Relaxed structures from a DFT study of Mn on In's site in InAs (F-43m)

They can include metastable forms and reference structures, such as a clean host or a free molecule. Learned potentials proposed many of the starting structures, and made any amorphous part.

A periodic cell (As27In26Mn, charge +4), relaxed in r2SCAN+rVV10:
54
Lattice="9.1235 0 -9.1235 0 9.1235 -9.1235 9.1235 9.1235 0" pbc="T T T"
As 10.423 10.43 -16.955
As 16.896 16.889 -16.904
As 13.686 13.665 -16.724
In 9.143 6.113 -15.212
In 12.14 9.146 -15.224
In 15.222 12.187 -15.208
In 12.175 15.215 -15.196
As 10.637 7.61 -13.677
As 7.61 10.62 -13.677
As 13.689 10.653 -13.684
As 10.649 13.664 -13.688
As 16.731 13.667 -13.678
As 13.687 16.729 -13.684
In 12.167 6.091 -12.166
In 12.162 12.184 -12.152
In 15.198 15.206 -12.17
In 9.118 9.133 -12.143
In 15.237 9.134 -12.139
As 7.587 7.581 -10.655
As 10.623 4.575 -10.631
As 13.674 7.605 -10.642
As 4.57 10.628 -10.628
As 10.64 10.624 -10.646
As 7.614 13.659 -10.633
As 13.685 13.669 -10.637
As 10.478 16.893 -10.466
As 16.932 10.439 -10.43
In 6.108 3.038 -9.099
In 12.142 3.05 -9.146
In 3.033 6.115 -9.095
In 9.123 6.127 -9.125
In 6.101 9.134 -9.123
In 12.143 9.133 -9.121
In 9.124 12.159 -9.121
Mn 9.123 18.214 -9.126
As 7.617 4.573 -7.622
As 4.569 7.612 -7.603
As 10.653 7.577 -7.595
As 7.604 10.623 -7.603
As 13.674 10.621 -7.618
As 10.628 13.665 -7.617
In 6.1 0.022 -6.1
In 9.092 3.048 -6.093
In 3.053 3.068 -6.067
In 6.084 6.091 -6.078
In 9.126 9.13 -6.099
As 4.559 4.572 -4.565
As 7.612 7.598 -4.567
As 10.633 10.617 -4.571
In 6.068 3.072 -3.056
In 3.034 0.026 -3.022
In 0.028 3.034 -3.016
In 9.114 6.109 -3.021
In 6.096 6.112 -0.021

A periodic cell (As27In26Mn, charge +4, atomic moments summing to 2.6 μB), relaxed in r2SCAN+rVV10:
54
Lattice="9.1235 0 -9.1235 0 9.1235 -9.1235 9.1235 9.1235 0" pbc="T T T"
As 10.516 10.537 -16.866
As 16.796 16.784 -16.807
As 13.68 13.658 -16.732
In 12.136 9.174 -15.238
In 15.215 12.182 -15.204
In 12.163 15.2 -15.205
As 10.645 7.615 -13.699
As 7.604 10.64 -13.685
As 13.684 10.632 -13.685
As 10.635 13.659 -13.691
As 16.734 13.666 -13.681
As 13.684 16.71 -13.686
In 12.163 6.107 -12.162
In 9.116 9.14 -12.162
In 12.161 12.182 -12.157
In 15.207 15.2 -12.164
In 15.236 9.165 -12.129
As 7.597 7.584 -10.652
As 10.639 4.567 -10.639
As 13.686 7.609 -10.643
As 4.571 10.641 -10.644
As 10.641 10.623 -10.647
As 7.608 13.671 -10.639
As 13.688 13.664 -10.639
As 10.575 16.784 -10.561
As 16.834 10.556 -10.522
In 6.095 3.039 -9.089
In 3.047 6.089 -9.092
In 9.123 6.103 -9.124
In 6.092 9.141 -9.131
In 12.158 9.142 -9.111
In 9.127 12.177 -9.119
Mn 9.108 18.184 -9.137
As 7.609 4.569 -7.606
As 4.558 7.615 -7.601
As 10.646 7.581 -7.597
As 7.603 10.624 -7.603
As 13.675 10.637 -7.598
As 10.643 13.67 -7.605
In 6.088 0.025 -6.089
In 9.111 3.031 -6.108
In 3.046 3.063 -6.071
In 0.025 6.09 -6.085
In 6.089 6.107 -6.076
In 9.134 9.143 -6.08
As 4.56 4.579 -4.562
As 7.605 7.609 -4.551
As 10.647 10.637 -4.561
In 3.038 0.025 -3.03
In 0.024 3.033 -3.018
In 6.082 3.07 -3.046
In 9.113 6.094 -3.032
In 3.023 3.035 -0.019
In 6.083 6.091 -0.016

A periodic cell (As27In26Mn, charge +2, atomic moments summing to 2.6 μB), relaxed in r2SCAN+rVV10:
54
Lattice="9.1235 0 -9.1235 0 9.1235 -9.1235 9.1235 9.1235 0" pbc="T T T"
As 10.512 10.518 -16.802
As 16.816 16.795 -16.761
As 13.688 13.673 -16.75
In 9.146 6.102 -15.187
In 12.13 9.171 -15.212
In 9.124 12.143 -15.205
In 15.202 12.175 -15.21
In 12.165 15.195 -15.211
As 10.654 7.611 -13.665
As 13.686 10.639 -13.687
As 7.603 10.65 -13.657
As 10.649 13.667 -13.689
As 16.726 13.674 -13.686
As 13.686 16.714 -13.686
In 6.083 6.072 -12.155
In 15.233 9.162 -12.157
In 12.166 12.173 -12.152
In 12.172 6.092 -12.145
In 9.118 9.128 -12.143
As 13.707 7.614 -10.653
As 10.637 4.551 -10.639
As 7.594 7.588 -10.636
As 16.837 10.533 -10.585
As 4.551 10.64 -10.633
As 10.648 10.635 -10.64
As 7.615 13.692 -10.647
As 13.684 13.676 -10.623
As 10.552 16.79 -10.616
In 6.127 3.015 -9.114
In 12.116 3.007 -9.11
In 3.019 6.12 -9.108
In 9.122 6.083 -9.121
In 15.232 6.117 -9.124
In 6.08 9.131 -9.121
In 12.166 9.128 -9.12
In 9.122 12.177 -9.122
Mn 9.113 18.196 -9.138
As 7.615 4.552 -7.597
As 4.544 7.622 -7.592
As 10.652 7.586 -7.61
As 7.602 10.639 -7.611
As 13.694 10.638 -7.61
As 10.635 13.691 -7.604
In 6.099 0.032 -6.073
In 3.057 3.067 -6.096
In 6.075 6.093 -6.09
In 9.126 9.131 -6.095
As 4.562 4.574 -4.56
As 7.599 7.606 -4.581
As 10.648 10.649 -4.591
In 9.114 6.097 -3.06
In 3.029 0.031 -3.047
In 0.015 3.028 -3.042
In 6.069 3.066 -3.02

A periodic cell (As27In26Mn, charge +2, atomic moments summing to 3.8 μB), relaxed in r2SCAN+rVV10:
54
Lattice="9.1235 0 -9.1235 0 9.1235 -9.1235 9.1235 9.1235 0" pbc="T T T"
In 12.14 12.128 -18.229
As 10.562 10.512 -16.809
As 16.769 16.807 -16.776
As 13.683 13.668 -16.738
In 9.121 6.133 -15.211
In 12.152 9.168 -15.217
In 9.146 12.126 -15.228
In 15.211 12.181 -15.21
In 12.164 15.2 -15.207
As 10.652 7.608 -13.679
As 7.602 10.643 -13.674
As 13.683 10.647 -13.686
As 10.633 13.667 -13.685
As 16.74 13.668 -13.684
As 13.687 16.703 -13.682
In 6.088 6.074 -12.157
In 12.157 6.088 -12.155
In 9.12 9.133 -12.156
In 15.209 9.158 -12.162
In 12.16 12.181 -12.156
As 13.68 7.603 -10.651
As 10.64 4.53 -10.633
As 7.603 7.584 -10.641
As 16.791 10.523 -10.579
As 4.571 10.641 -10.643
As 10.639 10.641 -10.639
As 7.608 13.708 -10.64
As 13.687 13.668 -10.627
As 10.596 16.808 -10.6
In 3.032 6.133 -9.119
In 9.124 6.078 -9.122
In 15.214 6.129 -9.115
In 6.09 9.134 -9.124
In 12.158 9.132 -9.122
In 15.231 12.132 -9.119
In 9.122 12.191 -9.125
Mn 9.112 18.211 -9.135
As 7.615 4.529 -7.603
As 4.568 7.608 -7.593
As 10.645 7.582 -7.603
As 7.607 10.642 -7.606
As 13.674 10.636 -7.598
As 10.636 13.705 -7.607
In 6.082 0.02 -6.073
In 3.037 3.074 -6.086
In 6.093 6.088 -6.089
In 9.126 9.132 -6.09
As 4.562 4.566 -4.562
As 7.597 7.603 -4.565
As 10.647 10.638 -4.573
In 3.048 0.022 -3.042
In 6.089 3.075 -3.033
In 9.136 6.129 -3.034
In 9.123 12.133 -3.017

A periodic cell (As27In26Mn, atomic moments summing to 3.8 μB), relaxed in r2SCAN+rVV10:
54
Lattice="9.1235 0 -9.1235 0 9.1235 -9.1235 9.1235 9.1235 0" pbc="T T T"
In 12.128 12.146 -18.222
In 15.221 15.223 -18.231
As 10.529 10.543 -16.838
As 16.798 16.765 -16.788
As 13.674 13.68 -16.729
In 9.116 6.098 -15.21
In 12.128 9.178 -15.24
In 9.15 12.148 -15.239
In 15.2 12.174 -15.201
As 10.652 7.606 -13.694
As 7.614 10.644 -13.685
As 13.682 10.641 -13.687
As 10.645 13.679 -13.695
As 16.723 13.682 -13.677
As 13.685 16.739 -13.686
In 6.079 6.094 -12.163
In 12.174 6.103 -12.164
In 9.131 9.12 -12.164
In 12.17 12.174 -12.167
In 9.139 15.221 -12.155
In 9.102 3.031 -12.133
In 15.239 9.179 -12.132
As 10.652 4.56 -10.65
As 7.605 7.602 -10.639
As 13.701 7.608 -10.646
As 4.558 10.644 -10.634
As 10.645 10.644 -10.644
As 7.603 13.682 -10.644
As 13.692 13.681 -10.641
As 10.578 16.765 -10.576
As 16.83 10.558 -10.542
In 6.116 3.029 -9.142
In 3.03 6.101 -9.129
In 9.123 6.074 -9.122
In 6.08 9.122 -9.116
In 12.168 9.121 -9.129
In 9.125 12.169 -9.121
Mn 9.113 18.184 -9.133
As 7.596 4.559 -7.594
As 4.55 7.607 -7.595
As 10.64 7.601 -7.608
As 7.601 10.644 -7.601
As 13.69 10.641 -7.612
As 10.647 13.68 -7.599
In 6.116 0.017 -6.108
In 3.046 3.046 -6.079
In 6.079 6.102 -6.074
In 12.168 6.093 -6.081
In 9.118 9.12 -6.081
As 4.562 4.559 -4.56
As 10.633 10.643 -4.559
As 7.599 7.607 -4.548
In 3.013 0.016 -3.012
In 6.083 3.049 -3.039

A periodic cell (As27In26Mn, charge -2, atomic moments summing to 3.7 μB), relaxed in r2SCAN+rVV10:
54
Lattice="9.1235 0 -9.1235 0 9.1235 -9.1235 9.1235 9.1235 0" pbc="T T T"
In 12.133 12.133 -18.211
In 15.233 15.233 -18.201
As 10.54 10.554 -16.832
As 16.793 16.818 -16.798
As 13.68 13.673 -16.731
In 12.122 9.166 -15.248
In 9.162 12.132 -15.236
In 15.187 12.157 -15.191
In 12.171 15.192 -15.199
In 18.201 15.238 -15.236
In 15.231 18.231 -15.23
As 10.637 7.598 -13.702
As 7.601 10.648 -13.689
As 13.684 10.608 -13.685
As 10.641 13.674 -13.69
As 16.726 13.677 -13.684
As 13.684 16.733 -13.687
In 12.165 6.103 -12.16
In 9.126 9.124 -12.171
In 6.093 12.179 -12.154
In 12.178 12.157 -12.182
In 15.197 15.196 -12.172
In 15.249 9.165 -12.12
In 18.21 12.139 -12.132
In 9.172 15.234 -12.134
In 12.141 18.231 -12.139
As 10.648 4.553 -10.649
As 7.6 7.595 -10.645
As 13.702 7.601 -10.636
As 4.559 10.649 -10.647
As 10.646 10.64 -10.643
As 7.608 13.704 -10.638
As 13.686 13.675 -10.641
As 10.578 16.816 -10.573
As 16.825 10.566 -10.541
In 15.237 12.139 -9.155
In 12.137 15.236 -9.166
In 9.127 6.073 -9.119
In 6.074 9.124 -9.12
In 12.177 9.127 -9.121
In 9.123 12.171 -9.123
Mn 9.123 18.235 -9.125
As 7.599 4.553 -7.595
As 4.547 7.597 -7.607
As 10.647 7.6 -7.599
As 7.602 10.64 -7.6
As 13.689 10.655 -7.598
As 10.639 13.704 -7.607
In 3.034 3.059 -6.085
In 6.089 6.102 -6.078
In 9.125 9.126 -6.069
As 4.563 4.567 -4.559
As 10.646 10.654 -4.555
As 7.612 7.602 -4.541

A periodic cell (As27In26Mn, charge -1, atomic moments summing to 4.4 μB), relaxed in r2SCAN+rVV10:
54
Lattice="9.1235 0 -9.1235 0 9.1235 -9.1235 9.1235 9.1235 0" pbc="T T T"
In 12.126 12.134 -18.225
In 15.222 15.224 -18.207
As 10.54 10.563 -16.834
As 16.77 16.778 -16.768
As 13.67 13.67 -16.734
In 12.123 9.177 -15.247
In 9.149 12.135 -15.246
In 15.197 12.171 -15.197
In 12.168 15.203 -15.203
In 18.213 15.225 -15.219
In 15.226 18.23 -15.221
As 10.643 7.607 -13.701
As 13.683 10.632 -13.687
As 7.6 10.651 -13.692
As 10.637 13.671 -13.7
As 16.73 13.674 -13.674
As 13.684 16.727 -13.686
In 12.171 6.108 -12.164
In 9.124 9.127 -12.175
In 12.172 12.171 -12.172
In 15.204 15.205 -12.165
In 15.245 9.18 -12.123
In 18.225 12.141 -12.126
In 9.164 15.224 -12.147
In 12.147 18.229 -12.145
As 10.651 4.567 -10.651
As 7.603 7.607 -10.643
As 13.704 7.609 -10.64
As 4.556 10.649 -10.649
As 10.645 10.643 -10.644
As 7.607 13.699 -10.64
As 13.697 13.673 -10.638
As 10.604 16.777 -10.598
As 16.823 10.576 -10.545
In 12.151 15.223 -9.154
In 9.124 6.08 -9.122
In 6.07 9.126 -9.121
In 12.178 9.128 -9.121
In 15.243 12.141 -9.142
In 9.124 12.17 -9.121
Mn 9.116 18.173 -9.13
As 7.597 4.567 -7.595
As 4.545 7.606 -7.602
As 10.644 7.606 -7.603
As 7.601 10.641 -7.601
As 13.692 10.65 -7.597
As 10.641 13.696 -7.603
In 3.039 3.052 -6.082
In 6.083 6.107 -6.074
In 9.124 9.127 -6.069
As 4.562 4.569 -4.56
As 10.647 10.65 -4.553
As 7.606 7.609 -4.54
In 6.089 3.053 -3.035

A periodic cell (As27In26Mn, charge +1, atomic moments summing to 3.2 μB), relaxed in r2SCAN+rVV10:
54
Lattice="9.1235 0 -9.1235 0 9.1235 -9.1235 9.1235 9.1235 0" pbc="T T T"
As 10.559 10.514 -16.812
As 16.769 16.812 -16.777
As 13.684 13.675 -16.736
In 9.121 6.131 -15.21
In 12.153 9.162 -15.216
In 9.147 12.125 -15.226
In 12.164 15.198 -15.208
As 10.655 7.611 -13.679
As 7.609 10.645 -13.672
As 13.684 10.654 -13.686
As 10.636 13.677 -13.685
As 16.736 13.676 -13.683
As 13.687 16.711 -13.682
In 6.088 6.074 -12.155
In 12.161 6.081 -12.159
In 9.125 9.122 -12.153
In 15.208 9.151 -12.164
In 12.16 12.174 -12.158
As 13.679 7.608 -10.653
As 10.644 4.532 -10.636
As 7.608 7.588 -10.639
As 16.793 10.523 -10.576
As 4.575 10.644 -10.638
As 10.64 10.649 -10.64
As 7.609 13.712 -10.638
As 13.685 13.674 -10.63
As 10.594 16.813 -10.599
In 3.033 6.132 -9.118
In 9.125 6.067 -9.122
In 15.213 6.126 -9.117
In 6.093 9.122 -9.122
In 12.153 9.12 -9.125
In 3.02 12.125 -9.105
In 15.23 12.132 -9.117
In 9.12 12.181 -9.124
Mn 9.112 18.212 -9.133
As 7.614 4.533 -7.6
As 4.569 7.613 -7.59
As 10.641 7.587 -7.604
As 7.605 10.647 -7.605
As 13.671 10.639 -7.605
As 10.635 13.71 -7.61
In 6.083 0.027 -6.075
In 3.035 3.069 -6.088
In 6.088 6.081 -6.085
In 9.121 9.121 -6.092
In 6.088 12.174 -6.087
As 4.561 4.562 -4.561
As 7.594 7.607 -4.567
As 10.642 10.641 -4.575
In 3.047 0.027 -3.04
In 6.093 3.068 -3.031
In 9.133 6.126 -3.035
In 9.122 12.132 -3.018

A periodic cell (As64In63Mn, atomic moments summing to 3.8 μB), relaxed in r2SCAN+rVV10:
128
Lattice="-12.1647 0 12.1647 0 12.1647 12.1647 -12.1647 12.1647 0" pbc="T T T"
In -6.071 3.039 3.033
In -9.126 6.088 3.039
In -15.163 12.16 3.003
As -10.64 10.647 4.546
As -13.673 13.685 4.547
As -4.558 4.56 4.56
As -7.603 7.603 4.562
In -6.082 0.006 6.082
In -9.131 3.039 6.092
In -3.032 3.04 6.074
In -12.163 6.083 6.088
In -6.082 6.084 6.082
In -15.201 9.13 6.08
In -9.124 9.135 6.074
In -12.159 12.161 6.072
As -7.605 4.56 7.606
As -10.637 7.605 7.601
As -4.561 7.602 7.603
As -13.68 10.646 7.604
As -7.601 10.643 7.604
As -16.725 13.689 7.605
As -10.644 13.684 7.599
As -13.686 16.725 7.604
In -6.092 3.039 9.133
In -15.209 6.086 9.121
In -9.127 6.083 9.129
In -3.037 6.089 9.127
In -18.252 9.13 9.129
In -12.163 9.123 9.124
In -6.069 9.137 9.127
In -15.204 12.165 9.126
In -9.12 12.169 9.122
In -12.162 15.207 9.123
In -9.125 18.253 9.126
As -10.646 4.552 10.645
As -13.685 7.602 10.644
As -7.599 7.607 10.639
As -16.725 10.647 10.649
As -10.642 10.645 10.643
As -4.541 10.649 10.642
As -13.684 13.688 10.645
As -7.596 13.684 10.646
As -16.726 16.724 10.643
As -10.646 16.729 10.647
As -13.685 19.775 10.643
As -19.784 13.683 10.655
In -18.243 6.083 12.166
In -12.165 6.077 12.164
In -6.087 6.081 12.163
In -15.206 9.123 12.167
In -9.123 9.123 12.164
In -18.259 12.161 12.17
In -12.164 12.165 12.165
In -6.069 12.161 12.161
In -21.327 15.184 12.194
In -15.207 15.207 12.168
In -9.122 15.207 12.162
In -12.164 18.261 12.166
In -15.183 21.311 12.182
Mn -12.165 24.297 12.165
As -22.897 13.604 13.6
As -13.61 22.851 13.614
As -13.683 4.552 13.684
As -16.729 7.606 13.692
As -10.644 7.601 13.685
As -19.786 10.649 13.688
As -13.687 10.646 13.687
As -7.603 10.646 13.681
As -16.731 13.684 13.685
As -10.645 13.688 13.685
As -4.543 13.684 13.675
As -19.778 16.719 13.683
As -13.682 16.729 13.683
As -7.601 16.724 13.687
As -16.725 19.768 13.68
As -10.643 19.774 13.688
In -15.201 6.083 15.202
In -18.257 9.136 15.204
In -12.166 9.123 15.206
In -6.077 9.131 15.201
In -21.325 12.207 15.171
In -15.208 12.169 15.209
In -9.125 12.165 15.204
In -24.298 15.186 15.17
In -18.252 15.208 15.208
In -12.167 15.207 15.208
In -21.285 18.251 15.209
In -15.203 18.253 15.205
In -12.182 21.31 15.188
As -13.69 7.606 16.73
As -16.727 10.644 16.728
As -10.648 10.646 16.727
As -19.776 13.68 16.719
As -13.684 13.685 16.732
As -7.604 13.688 16.725
As -22.81 16.72 16.717
As -16.725 16.729 16.725
As -10.642 16.725 16.727
As -19.763 19.776 16.729
As -13.68 19.769 16.726
As -16.712 22.816 16.714
In -12.166 6.081 18.241
In -18.248 12.17 18.245
In -21.285 15.208 18.243
In -18.247 18.25 18.247
In -15.203 9.136 18.258
In -9.127 9.129 18.25
In -12.169 12.162 18.259
In -15.208 15.209 18.252
As -13.688 10.648 19.786
As -16.721 13.68 19.773
As -10.655 13.686 19.784
As -19.768 16.729 19.77
As -13.683 16.721 19.776
As -22.813 19.767 19.767
As -16.73 19.776 19.766
As -19.781 22.816 19.781
In -15.17 12.21 21.322
In -18.241 15.209 21.287
In -12.197 15.187 21.324
In -24.311 21.309 21.307
In -21.33 24.324 21.328
As -16.717 16.721 22.812
As -19.77 19.77 22.815
As -13.596 13.603 22.896
As -22.884 22.851 22.88
In -15.167 15.185 24.298
In -21.311 21.312 24.314

A periodic cell (As64In63Mn, charge -1, atomic moments summing to 4.4 μB), relaxed in r2SCAN+rVV10:
128
Lattice="-12.1647 0 12.1647 0 12.1647 12.1647 -12.1647 12.1647 0" pbc="T T T"
In -6.075 6.076 0.001
In -6.07 3.035 3.033
As -10.649 10.646 4.537
As -13.685 13.682 4.543
As -4.56 4.564 4.561
As -7.603 7.606 4.561
In -6.082 0.001 6.082
In -12.164 6.076 6.089
In -6.081 6.087 6.083
In 0 6.074 6.074
In -9.132 9.139 6.067
In -12.166 12.162 6.061
In -15.196 15.199 6.07
As -7.603 4.564 7.604
As -10.636 7.606 7.599
As -4.559 7.607 7.605
As -13.685 10.643 7.597
As -7.602 10.64 7.603
As -16.726 13.693 7.602
As -10.646 13.682 7.595
As -13.691 16.727 7.604
In -9.13 6.078 9.131
In -12.166 9.12 9.12
In -6.066 9.14 9.134
In -15.209 12.162 9.12
In -9.12 12.168 9.12
In -18.258 15.2 9.132
In -12.161 15.207 9.119
In -15.195 18.261 9.133
As -10.644 4.548 10.643
As -13.685 7.597 10.644
As -7.599 7.606 10.637
As -16.731 10.643 10.644
As -10.642 10.642 10.642
As -19.785 13.681 10.642
As -13.687 13.686 10.643
As -7.594 13.682 10.647
As -16.725 16.727 10.638
As -10.644 16.731 10.645
As -13.681 19.787 10.648
As -4.537 10.647 10.65
In -12.165 6.066 12.164
In -6.091 6.074 12.164
In -15.209 9.12 12.163
In -9.12 9.12 12.167
In -18.268 12.161 12.163
In -12.164 12.164 12.165
In -6.061 12.163 12.167
In -21.329 15.167 12.191
In -15.21 15.207 12.168
In -9.119 15.208 12.162
In -12.164 18.263 12.165
In -15.18 21.311 12.204
Mn -12.168 24.287 12.16
As -22.891 13.613 13.6
As -13.633 22.863 13.631
As -13.685 4.548 13.685
As -16.729 7.605 13.694
As -10.644 7.597 13.684
As -19.791 10.646 13.68
As -13.687 10.642 13.687
As -7.597 10.644 13.685
As -16.735 13.681 13.683
As -10.642 13.687 13.687
As -4.542 13.683 13.687
As -19.78 16.711 13.674
As -13.685 16.73 13.685
As -7.603 16.727 13.691
As -16.73 19.76 13.677
As -10.647 19.786 13.683
In -15.197 6.077 15.2
In -18.261 9.139 15.197
In -12.162 9.12 15.209
In -21.331 12.205 15.162
In -15.209 12.168 15.209
In -9.12 12.162 15.209
In -24.3 15.167 15.164
In -18.259 15.204 15.207
In -12.168 15.208 15.21
In -21.288 18.234 15.205
In -15.209 18.25 15.21
In -9.132 18.26 15.197
In -18.241 21.282 15.207
In -12.204 21.313 15.179
In -15.179 24.294 15.179
As -13.692 7.606 16.731
As -16.726 10.639 16.728
As -10.644 10.644 16.732
As -19.777 13.67 16.716
As -13.683 13.682 16.735
As -7.602 13.693 16.727
As -22.819 16.712 16.713
As -16.727 16.719 16.726
As -10.638 16.727 16.727
As -19.769 19.762 16.724
As -13.677 19.762 16.729
As -16.726 22.811 16.726
In -18.248 12.167 18.246
In -21.287 15.204 18.235
In -18.247 18.243 18.247
In -15.207 21.282 18.241
In -15.195 9.14 18.264
In -12.163 12.163 18.268
In -15.208 15.205 18.258
In -9.132 15.199 18.259
In -21.286 21.282 18.252
As -13.678 10.647 19.793
As -16.719 13.67 19.775
As -10.643 13.683 19.787
As -19.767 16.719 19.767
As -13.675 16.714 19.778
As -22.817 19.76 19.763
As -16.725 19.763 19.769
As -19.767 22.811 19.767
In -15.165 12.206 21.329
In -18.236 15.204 21.287
In -12.194 15.17 21.327
In -15.206 18.235 21.288
In -21.284 18.25 21.284
In -24.289 21.311 21.314
In -18.253 21.282 21.287
In -21.314 24.294 21.314
As -16.715 16.714 22.82
As -19.765 19.761 22.817
As -13.606 13.616 22.889
As -22.862 22.863 22.861
In -15.167 15.17 24.301
In -21.314 21.312 24.291

A periodic cell (As64In63Mn, charge +1, atomic moments summing to 3.2 μB), relaxed in r2SCAN+rVV10:
128
Lattice="-12.1647 0 12.1647 0 12.1647 12.1647 -12.1647 12.1647 0" pbc="T T T"
In -3.034 0.007 3.035
In -6.088 3.052 3.037
In -9.13 6.104 3.035
In -3.035 6.073 3.036
In -12.175 9.173 3.027
In -12.15 15.167 3.018
As -4.561 4.559 4.561
As -7.602 7.606 4.562
As -10.634 10.652 4.564
As -13.683 13.682 4.568
In -6.082 0.012 6.083
In -9.128 3.052 6.076
In -3.037 3.053 6.088
In -12.163 6.086 6.087
In -6.083 6.085 6.081
In -15.201 9.128 6.091
In -9.122 9.126 6.085
In -12.16 12.163 6.089
In -6.085 12.164 6.08
In -9.121 15.211 6.091
As -7.604 4.559 7.603
As -10.642 7.602 7.609
As -4.564 7.606 7.6
As -13.681 10.645 7.611
As -7.606 10.646 7.604
As -16.722 13.688 7.607
As -10.643 13.688 7.607
As -13.681 16.735 7.611
In -9.131 0.008 9.13
In -6.077 3.053 9.126
In -15.201 6.08 9.13
In -9.129 6.073 9.128
In -3.036 6.104 9.127
In -18.24 9.129 9.13
In -12.163 9.124 9.129
In -6.086 9.126 9.12
In -15.201 12.169 9.128
In -9.124 12.168 9.126
In -12.162 15.211 9.129
In -6.083 15.209 9.128
In -9.129 18.261 9.134
As -10.652 4.536 10.648
As -13.681 7.598 10.648
As -7.61 7.601 10.643
As -16.718 10.645 10.648
As -10.644 10.647 10.644
As -4.565 10.655 10.631
As -19.76 13.682 10.646
As -13.682 13.688 10.647
As -7.607 13.689 10.645
As -16.717 16.735 10.648
As -13.681 19.795 10.647
As -10.649 16.736 10.65
In -3.015 15.165 12.148
In -18.243 6.086 12.168
In -12.165 6.072 12.164
In -6.087 6.085 12.161
In -15.199 9.124 12.167
In -9.129 9.126 12.164
In -21.305 9.174 12.158
In -3.026 9.174 12.169
In -18.239 12.163 12.169
In -12.164 12.167 12.165
In -6.087 12.166 12.16
In -21.313 15.166 12.175
In -15.2 15.211 12.167
In -9.127 15.212 12.165
In -12.164 18.271 12.166
Mn -12.162 24.313 12.168
As -22.875 13.574 13.619
As -13.626 22.898 13.627
As -13.68 4.535 13.679
As -16.719 7.601 13.688
As -10.647 7.598 13.682
As -13.684 10.647 13.685
As -7.609 10.647 13.681
As -19.764 10.652 13.695
As -16.722 13.688 13.686
As -10.646 13.689 13.683
As -4.565 13.684 13.684
As -19.779 16.71 13.686
As -13.679 16.736 13.681
As -7.611 16.736 13.683
As -16.719 19.781 13.68
As -10.648 19.798 13.683
In -9.126 6.084 15.203
In -18.244 9.126 15.208
In -12.165 9.125 15.2
In -6.087 9.132 15.201
In -21.294 12.194 15.2
In -15.203 12.168 15.205
In -9.127 12.17 15.202
In -18.24 15.21 15.207
In -12.165 15.212 15.202
In -15.197 18.261 15.2
As -13.685 7.602 16.72
As -16.724 10.646 16.724
As -10.648 10.646 16.721
As -19.764 13.694 16.73
As -13.684 13.689 16.723
As -7.606 13.688 16.724
As -22.807 16.711 16.716
As -16.72 16.738 16.724
As -10.646 16.736 16.719
As -19.766 19.766 16.727
As -13.68 19.782 16.722
As -16.723 22.804 16.727
In -12.166 6.085 18.242
In -15.208 9.126 18.243
In -9.128 9.131 18.242
In -12.168 12.166 18.243
In -15.203 15.21 18.245
In -18.244 18.252 18.25
As -13.697 10.654 19.765
As -16.734 13.692 19.759
As -10.646 13.685 19.765
As -19.768 16.738 19.776
As -13.682 16.714 19.778
As -22.813 19.78 19.774
As -16.723 19.764 19.772
As -19.767 22.805 19.771
In -12.157 9.173 21.302
In -15.2 12.201 21.293
In -12.184 15.166 21.313
As -16.715 16.713 22.813
As -19.773 19.783 22.816
As -13.612 13.569 22.881
As -22.867 22.899 22.868
